Computed properties of Co2Ni2HfZrSi4 (C222)

This crystal was modelled from Co4HfZrSi4 (Cmmm; itself made from Co2HfSi2 by substitution) by replacing 50% of the Co by Ni in an ordered pattern.

How was it computed?
PBEsol: plane-wave DFT (VASP), gave the structure
MACE-MPA-0: machine-learned potential, relaxed for itself
SCAN: meta-GGA DFT (VASP), at the PBEsol geometry

Computing times, on virtual CPUs of a shared server
Method | k-points | One run
PBEsol (VASP) | 7×7×6 | 2.3 min on 8 CPUs
SCAN (VASP) | 7×7×6 | 12 min on 12 CPUs
MACE-MPA-0 | n/a | under 1 s on 1 CPU
One run is the wall time to compute the 10-atom cell from scratch, at fixed geometry with those k-points, plus any analysis of its bands, orbitals and charges, which differs between methods.

Bulk Co2Ni2HfZrSi4 was computed with parallel spins. At its relaxed geometry under PBEsol, one antiparallel start ends within 15 meV per magnetic atom, so the true order is left open.

Where are the atoms?
The crystal is orthorhombic (C222). Its primitive cell in POSCAR format:
Co2Ni2HfZrSi4
1.0
2.6134 -4.8289 0
2.6134 4.8289 0
0 0 5.2268
Si Ni Co Zr Hf
4 2 2 1 1
Direct
0.3803 0.6197 0
0.6197 0.3803 0
0.8806 0.1194 0.5
0.1194 0.8806 0.5
0.5 0 0.7495
0 0.5 0.2505
0 0.5 0.7493
0.5 0 0.2507
0 0 0
0.5 0.5 0.5

What is known of its stability?
At 0 K, MACE-MPA-0 finds no imaginary vibration in a supercell of 80 atoms. Its PBEsol energy of mixing from Co4HfZrSi4 and Ni4HfZrSi4 in the Cmmm structure is +23 meV/atom.

What does the calculation predict?
Property | Method and value
Formation energy (eV/atom) | PBEsol gives −0.844, MACE-MPA-0 gives −0.783
Spin moment per atom (μB) | PBEsol gives 0.10, SCAN gives 0.24
Volume per atom (Å³) | PBEsol gives 13.19, MACE-MPA-0 gives 13.60
Bulk modulus (GPa) | MACE-MPA-0 gives 174

It has no band gap in PBEsol, and the states at the Fermi level are mainly Co d and Ni d.